Relaxed structures: Nb3In

A uniaxial stress strained Nb3In along [110]. Positive strain is tensile. The atoms and the rest of the lattice relaxed, so that the only stress is the imposed one.

Nb3In (Pm-3n), -0.75% uniaxial strain along [110], relaxed in r2SCAN (VASP):
{"group": "Cccm", "cell": {"a": 7.449, "b": 7.603, "c": 5.289}, "sites": [["In", "4e", 0.25, 0.25, 0], ["Nb", "4b", 0, 0.5, 0.25], ["Nb", "8l", 0.1287, 0.1201, 0.5]]}

Nb3In (Pm-3n), -0.75% uniaxial strain along [110], relaxed in PBEsol (VASP):
{"group": "Cccm", "cell": {"a": 7.382, "b": 7.532, "c": 5.243}, "sites": [["In", "4e", 0.25, 0.25, 0], ["Nb", "4b", 0, 0.5, 0.25], ["Nb", "8l", 0.1289, 0.12, 0.5]]}

Nb3In (Pm-3n), +0.75% uniaxial strain along [110], relaxed in r2SCAN (VASP):
{"group": "Cccm", "cell": {"a": 7.429, "b": 7.562, "c": 5.313}, "sites": [["In", "4e", 0.25, 0.25, 0], ["Nb", "4b", 0, 0.5, 0.25], ["Nb", "8l", 0.1288, 0.1218, 0.5]]}

Nb3In (Pm-3n), +0.75% uniaxial strain along [110], relaxed in PBEsol (VASP):
{"group": "Cccm", "cell": {"a": 7.363, "b": 7.493, "c": 5.263}, "sites": [["In", "4e", 0.25, 0.25, 0], ["Nb", "4b", 0, 0.5, 0.25], ["Nb", "8l", 0.129, 0.1213, 0.5]]}

Nb3In (Pm-3n), +1.5% uniaxial strain along [110], relaxed in r2SCAN (VASP):
{"group": "Cccm", "cell": {"a": 7.382, "b": 7.618, "c": 5.31}, "sites": [["In", "4e", 0.25, 0.25, 0], ["Nb", "4b", 0, 0.5, 0.25], ["Nb", "8l", 0.1309, 0.1196, 0.5]]}

Nb3In (Pm-3n), +1.5% uniaxial strain along [110], relaxed in PBEsol (VASP):
{"group": "Cccm", "cell": {"a": 7.321, "b": 7.549, "c": 5.26}, "sites": [["In", "4e", 0.25, 0.25, 0], ["Nb", "4b", 0, 0.5, 0.25], ["Nb", "8l", 0.1307, 0.1195, 0.5]]}

Nb3In (Pm-3n), +1.5% uniaxial strain along [110], other dimensions held, relaxed in r2SCAN (VASP):
{"group": "Cccm", "cell": {"a": 7.506, "b": 7.618, "c": 5.307}, "sites": [["In", "4e", 0.25, 0.25, 0], ["Nb", "4b", 0, 0.5, 0.25], ["Nb", "8l", 0.1276, 0.1209, 0.5]]}

Nb3In (Pm-3n), +1.5% uniaxial strain along [110], other dimensions held, relaxed in PBEsol (VASP):
{"group": "Cccm", "cell": {"a": 7.437, "b": 7.549, "c": 5.259}, "sites": [["In", "4e", 0.25, 0.25, 0], ["Nb", "4b", 0, 0.5, 0.25], ["Nb", "8l", 0.1281, 0.1204, 0.5]]}
